Relaxed structures: Sn3Ge4Si5

In Sn3Ge4Si5, one Ge atom in 12 (site 4 of 4) was replaced by Ga, As or Sb. All runs used one cell of 36 atoms, in which the atoms and the lattice relaxed.

Sn3Ge4Si5 (P3m1), relaxed in LDA (GPAW):
{"group": "P3m1", "cell": {"a": 4.046, "c": 20.091}, "sites": [["Ge", "1c", "2/3", "1/3", 0.1872], ["Ge", "1c", "2/3", "1/3", 0.3098], ["Ge", "1c", "2/3", "1/3", 0.5252], ["Ge", "1c", "2/3", "1/3", 0.8556], ["Si", "1a", 0, 0, 0.1506], ["Si", "1a", 0, 0, 0.3463], ["Si", "1a", 0, 0, 0.819], ["Si", "1c", "2/3", "1/3", 0.6434], ["Si", "1c", "2/3", "1/3", 0.9752], ["Sn", "1a", 0, 0, 0.0222], ["Sn", "1a", 0, 0, 0.4746], ["Sn", "1a", 0, 0, 0.6908]]}

Ga substituting for Ge (site 4 of 4) in Sn3Ge4Si5 (P3m1), 1 in 12, relaxed in LDA (GPAW) (doubtful):
{"group": "P31m", "cell": {"a": 6.985, "c": 20.175}, "sites": [["Ga", "1a", 0, 0, 0.1454], ["Ge", "1a", 0, 0, 0.4724], ["Ge", "1a", 0, 0, 0.6911], ["Ge", "1a", 0, 0, 0.8132], ["Ge", "2b", "1/3", "2/3", 0.1456], ["Ge", "2b", "1/3", "2/3", 0.475], ["Ge", "2b", "1/3", "2/3", 0.6901], ["Ge", "2b", "1/3", "2/3", 0.812], ["Si", "1a", 0, 0, 0.0264], ["Si", "1a", 0, 0, 0.3551], ["Si", "2b", "1/3", "2/3", 0.0264], ["Si", "2b", "1/3", "2/3", 0.358], ["Si", "3c", 0, 0.6654, 0.8492], ["Si", "3c", 0, 0.6656, 0.1802], ["Si", "3c", 0, 0.6675, 0.6538], ["Sn", "3c", 0, 0.6634, 0.3076], ["Sn", "3c", 0, 0.6678, 0.977], ["Sn", "3c", 0, 0.6686, 0.5263]]}

Ga substituting for Ge (site 4 of 4) in Sn3Ge4Si5 (P3m1), 1 in 12, relaxed in r2SCAN (VASP):
{"group": "P31m", "cell": {"a": 7.058, "c": 20.432}, "sites": [["Ga", "1a", 0, 0, 0.1451], ["Ge", "1a", 0, 0, 0.4724], ["Ge", "1a", 0, 0, 0.691], ["Ge", "1a", 0, 0, 0.8129], ["Ge", "2b", "1/3", "2/3", 0.1457], ["Ge", "2b", "1/3", "2/3", 0.4743], ["Ge", "2b", "1/3", "2/3", 0.6902], ["Ge", "2b", "1/3", "2/3", 0.812], ["Si", "1a", 0, 0, 0.0271], ["Si", "1a", 0, 0, 0.3558], ["Si", "2b", "1/3", "2/3", 0.027], ["Si", "2b", "1/3", "2/3", 0.3581], ["Si", "3c", 0, 0.6655, 0.8495], ["Si", "3c", 0, 0.6665, 0.1801], ["Si", "3c", 0, 0.6673, 0.6533], ["Sn", "3c", 0, 0.6639, 0.3077], ["Sn", "3c", 0, 0.668, 0.9776], ["Sn", "3c", 0, 0.6681, 0.5255]]}

As substituting for Ge (site 4 of 4) in Sn3Ge4Si5 (P3m1), 1 in 12, relaxed in LDA (GPAW):
{"group": "P31m", "cell": {"a": 7.018, "c": 20.061}, "sites": [["As", "1a", 0, 0, 0.1461], ["Ge", "1a", 0, 0, 0.4747], ["Ge", "1a", 0, 0, 0.6898], ["Ge", "1a", 0, 0, 0.8126], ["Ge", "2b", "1/3", "2/3", 0.1431], ["Ge", "2b", "1/3", "2/3", 0.4746], ["Ge", "2b", "1/3", "2/3", 0.6904], ["Ge", "2b", "1/3", "2/3", 0.8132], ["Si", "1a", 0, 0, 0.0255], ["Si", "1a", 0, 0, 0.3562], ["Si", "2b", "1/3", "2/3", 0.0243], ["Si", "2b", "1/3", "2/3", 0.3563], ["Si", "3c", 0, 0.6581, 0.1812], ["Si", "3c", 0, 0.6663, 0.6539], ["Si", "3c", 0, 0.6674, 0.8494], ["Sn", "3c", 0, 0.6663, 0.3091], ["Sn", "3c", 0, 0.6666, 0.5254], ["Sn", "3c", 0, 0.6669, 0.9781]]}

As substituting for Ge (site 4 of 4) in Sn3Ge4Si5 (P3m1), 1 in 12, relaxed in r2SCAN (VASP):
{"group": "P31m", "cell": {"a": 7.102, "c": 20.302}, "sites": [["As", "1a", 0, 0, 0.1459], ["Ge", "1a", 0, 0, 0.4745], ["Ge", "1a", 0, 0, 0.6898], ["Ge", "1a", 0, 0, 0.8125], ["Ge", "2b", "1/3", "2/3", 0.143], ["Ge", "2b", "1/3", "2/3", 0.4745], ["Ge", "2b", "1/3", "2/3", 0.6903], ["Ge", "2b", "1/3", "2/3", 0.813], ["Si", "1a", 0, 0, 0.0258], ["Si", "1a", 0, 0, 0.3565], ["Si", "2b", "1/3", "2/3", 0.0246], ["Si", "2b", "1/3", "2/3", 0.3568], ["Si", "3c", 0, 0.6573, 0.1811], ["Si", "3c", 0, 0.6664, 0.6538], ["Si", "3c", 0, 0.6674, 0.8492], ["Sn", "3c", 0, 0.6662, 0.3095], ["Sn", "3c", 0, 0.6666, 0.5249], ["Sn", "3c", 0, 0.6667, 0.9783]]}

Sb substituting for Ge (site 4 of 4) in Sn3Ge4Si5 (P3m1), 1 in 12, relaxed in LDA (GPAW):
{"group": "P31m", "cell": {"a": 7.05, "c": 20.098}, "sites": [["Ge", "1a", 0, 0, 0.4743], ["Ge", "1a", 0, 0, 0.6905], ["Ge", "1a", 0, 0, 0.8131], ["Ge", "2b", "1/3", "2/3", 0.1424], ["Ge", "2b", "1/3", "2/3", 0.4773], ["Ge", "2b", "1/3", "2/3", 0.6894], ["Ge", "2b", "1/3", "2/3", 0.8119], ["Sb", "1a", 0, 0, 0.1455], ["Si", "1a", 0, 0, 0.0173], ["Si", "1a", 0, 0, 0.3554], ["Si", "2b", "1/3", "2/3", 0.0234], ["Si", "2b", "1/3", "2/3", 0.3592], ["Si", "3c", 0, 0.6425, 0.1838], ["Si", "3c", 0, 0.6656, 0.8469], ["Si", "3c", 0, 0.6675, 0.6547], ["Sn", "3c", 0, 0.6623, 0.9754], ["Sn", "3c", 0, 0.6632, 0.3116], ["Sn", "3c", 0, 0.6687, 0.5264]]}

Sb substituting for Ge (site 4 of 4) in Sn3Ge4Si5 (P3m1), 1 in 12, relaxed in r2SCAN (VASP):
{"group": "P31m", "cell": {"a": 7.137, "c": 20.357}, "sites": [["Ge", "1a", 0, 0, 0.474], ["Ge", "1a", 0, 0, 0.6901], ["Ge", "1a", 0, 0, 0.8126], ["Ge", "2b", "1/3", "2/3", 0.1429], ["Ge", "2b", "1/3", "2/3", 0.4771], ["Ge", "2b", "1/3", "2/3", 0.6891], ["Ge", "2b", "1/3", "2/3", 0.8115], ["Sb", "1a", 0, 0, 0.1458], ["Si", "1a", 0, 0, 0.0179], ["Si", "1a", 0, 0, 0.3555], ["Si", "2b", "1/3", "2/3", 0.0243], ["Si", "2b", "1/3", "2/3", 0.3595], ["Si", "3c", 0, 0.6415, 0.184], ["Si", "3c", 0, 0.6655, 0.8474], ["Si", "3c", 0, 0.6676, 0.6536], ["Sn", "3c", 0, 0.6622, 0.9761], ["Sn", "3c", 0, 0.663, 0.3122], ["Sn", "3c", 0, 0.6686, 0.5251]]}
